Relaxed structures: Sr2Ca2Bi2S

Films of Sr2Ca2Bi2S with (100) faces were cut to different thicknesses. Each has the bulk's composition, and bare surfaces. Indices refer to the conventional cell of the ordered crystal (I4/mmm). The in-plane lattice was held at the bulk's, and all atoms relaxed.

Sr2Ca2Bi2S (I4/mmm), relaxed in PBEsol:
{"group": "I4/mmm", "cell": {"a": 5.171, "c": 17.221}, "sites": [["Bi", "4e", 0, 0, 0.3687], ["Ca", "4c", 0, 0.5, 0], ["S", "2a", 0, 0, 0], ["Sr", "4e", 0, 0, 0.1734]]}

The (100) surface of Sr2Ca2Bi2S (I4/mmm), 5.2 Å film, relaxed in r2SCAN:
14
Lattice="17.4281 0 0 0 5.2264 0 0 0 15.5857" pbc="T T F"
S 8.714 2.613 6.045
Ca 0 0 6.553
Ca 8.714 0 6.563
Sr 5.672 2.613 6.779
Sr 11.756 2.613 6.779
Bi 2.279 2.613 6.855
Bi 15.149 2.613 6.855
Bi 6.435 0 8.731
Bi 10.993 0 8.731
Sr 3.042 0 8.807
Sr 14.386 0 8.807
Ca 0 2.613 9.022
Ca 8.714 2.613 9.033
S 0 0 9.541

The (100) surface of Sr2Ca2Bi2S (I4/mmm), 5.2 Å film, relaxed in PBEsol:
14
Lattice="17.2205 0 0 0 5.1714 0 0 0 15.5857" pbc="T T F"
S 8.61 2.586 6.071
Ca 0 0 6.563
Ca 8.61 0 6.561
Sr 5.612 2.586 6.784
Sr 11.608 2.586 6.784
Bi 2.247 2.586 6.857
Bi 14.974 2.586 6.857
Bi 6.363 0 8.729
Bi 10.857 0 8.729
Sr 2.998 0 8.802
Sr 14.222 0 8.802
Ca 0 2.586 9.024
Ca 8.61 2.586 9.023
S 0 0 9.515

The (100) surface of Sr2Ca2Bi2S (I4/mmm), 7.8 Å film, relaxed in r2SCAN:
21
Lattice="17.4281 0 0 0 5.2264 0 0 0 18.1714" pbc="T T F"
Ca 0 0 6.325
S 8.714 2.613 6.251
Bi 2.29 2.613 6.63
Bi 15.139 2.613 6.63
Ca 8.714 0 6.729
Sr 5.466 2.613 6.818
Sr 11.962 2.613 6.818
S 0 0 9.086
Sr 2.855 0 9.086
Bi 6.437 0 9.086
Bi 10.991 0 9.086
Sr 14.573 0 9.086
Ca 0 2.613 9.086
Ca 8.714 2.613 9.086
Ca 8.714 0 11.443
Sr 5.466 2.613 11.354
Sr 11.962 2.613 11.354
Bi 2.29 2.613 11.542
Bi 15.139 2.613 11.542
Ca 0 0 11.847
S 8.714 2.613 11.921

The (100) surface of Sr2Ca2Bi2S (I4/mmm), 7.8 Å film, relaxed in PBEsol:
21
Lattice="17.2205 0 0 0 5.1714 0 0 0 18.1714" pbc="T T F"
S 8.61 2.586 6.268
Ca 0 0 6.365
Ca 8.61 0 6.697
Bi 2.255 2.586 6.69
Bi 14.966 2.586 6.69
Sr 5.447 2.586 6.842
Sr 11.773 2.586 6.842
S 0 0 9.086
Sr 2.837 0 9.086
Bi 6.364 0 9.086
Bi 10.857 0 9.086
Sr 14.384 0 9.086
Ca 0 2.586 9.086
Ca 8.61 2.586 9.086
Sr 5.447 2.586 11.33
Sr 11.773 2.586 11.33
Ca 8.61 0 11.475
Bi 2.255 2.586 11.482
Bi 14.966 2.586 11.482
Ca 0 0 11.806
S 8.61 2.586 11.904

The (100) surface of Sr2Ca2Bi2S (I4/mmm), 10.3 Å film, relaxed in r2SCAN:
28
Lattice="17.4281 0 0 0 5.2264 0 0 0 20.7571" pbc="T T F"
S 8.714 2.613 6.013
Ca 0 0 6.437
Ca 8.714 0 6.567
Bi 2.285 2.613 6.838
Sr 5.54 2.613 6.811
Sr 11.888 2.613 6.811
Bi 15.143 2.613 6.838
Bi 6.43 0 8.838
Bi 10.998 0 8.838
Ca 8.714 2.613 8.89
Sr 2.957 0 9.021
Sr 14.471 0 9.021
Ca 0 2.613 9.098
S 0 0 9.233
S 8.714 2.613 11.524
Ca 8.714 0 11.659
Sr 5.757 2.613 11.736
Sr 11.671 2.613 11.736
Ca 0 0 11.867
Bi 2.284 2.613 11.919
Bi 15.144 2.613 11.919
Sr 3.174 0 13.946
Bi 6.429 0 13.92
Bi 10.999 0 13.92
Sr 14.254 0 13.946
Ca 0 2.613 14.19
Ca 8.714 2.613 14.32
S 0 0 14.744

The (100) surface of Sr2Ca2Bi2S (I4/mmm), 10.3 Å film, relaxed in PBEsol:
28
Lattice="17.2205 0 0 0 5.1714 0 0 0 20.7571" pbc="T T F"
S 8.61 2.586 6.067
Ca 0 0 6.48
Ca 8.61 0 6.606
Bi 2.257 2.586 6.882
Sr 5.488 2.586 6.865
Sr 11.732 2.586 6.865
Bi 14.964 2.586 6.882
Bi 6.36 0 8.886
Bi 10.86 0 8.886
Ca 8.61 2.586 8.915
Sr 2.919 0 9.062
Sr 14.302 0 9.062
Ca 0 2.586 9.129
S 0 0 9.233
S 8.61 2.586 11.524
Ca 8.61 0 11.628
Sr 5.691 2.586 11.695
Sr 11.529 2.586 11.695
Ca 0 0 11.842
Bi 2.25 2.586 11.871
Bi 14.97 2.586 11.871
Sr 3.122 0 13.892
Bi 6.353 0 13.875
Bi 10.867 0 13.875
Sr 14.098 0 13.892
Ca 0 2.586 14.151
Ca 8.61 2.586 14.277
S 0 0 14.69

The (100) surface of Sr2Ca2Bi2S (I4/mmm), 12.9 Å film, relaxed in r2SCAN:
35
Lattice="17.4281 0 0 0 5.2264 0 0 0 23.3428" pbc="T T F"
S 8.714 2.613 6.186
Ca 0 0 6.272
Bi 2.312 2.613 6.678
Bi 15.117 2.613 6.678
Ca 8.714 0 6.751
Sr 5.484 2.613 6.927
Sr 11.945 2.613 6.927
S 0 0 9.012
Sr 2.893 0 9.036
Sr 14.535 0 9.036
Ca 0 2.613 8.993
Ca 8.714 2.613 9.01
Bi 6.443 0 9.072
Bi 10.985 0 9.072
Ca 0 0 11.671
Ca 8.714 0 11.671
Bi 2.313 2.613 11.671
Sr 5.593 2.613 11.671
S 8.714 2.613 11.671
Sr 11.835 2.613 11.671
Bi 15.116 2.613 11.671
S 0 0 14.331
Sr 2.893 0 14.307
Bi 6.443 0 14.271
Bi 10.985 0 14.271
Sr 14.535 0 14.307
Ca 8.714 2.613 14.333
Ca 0 2.613 14.35
Sr 5.484 2.613 16.415
Sr 11.945 2.613 16.415
Ca 8.714 0 16.592
Bi 2.312 2.613 16.665
Bi 15.117 2.613 16.665
Ca 0 0 17.071
S 8.714 2.613 17.156

The (100) surface of Sr2Ca2Bi2S (I4/mmm), 12.9 Å film, relaxed in PBEsol:
35
Lattice="17.2205 0 0 0 5.1714 0 0 0 23.3428" pbc="T T F"
S 8.61 2.586 6.226
Ca 0 0 6.331
Bi 2.274 2.586 6.736
Bi 14.947 2.586 6.736
Ca 8.61 0 6.757
Sr 5.451 2.586 6.961
Sr 11.77 2.586 6.961
S 0 0 9.031
Ca 8.61 2.586 9.029
Sr 2.873 0 9.083
Bi 6.366 0 9.103
Bi 10.854 0 9.103
Sr 14.348 0 9.083
Ca 0 2.586 9.055
Ca 0 0 11.671
Ca 8.61 0 11.671
Bi 2.272 2.586 11.671
Sr 5.556 2.586 11.671
S 8.61 2.586 11.671
Sr 11.664 2.586 11.671
Bi 14.948 2.586 11.671
Bi 6.366 0 14.24
Bi 10.854 0 14.24
S 0 0 14.312
Sr 2.873 0 14.26
Sr 14.348 0 14.26
Ca 0 2.586 14.288
Ca 8.61 2.586 14.314
Sr 5.451 2.586 16.382
Sr 11.77 2.586 16.382
Ca 8.61 0 16.586
Bi 2.274 2.586 16.607
Bi 14.947 2.586 16.607
Ca 0 0 17.012
S 8.61 2.586 17.117
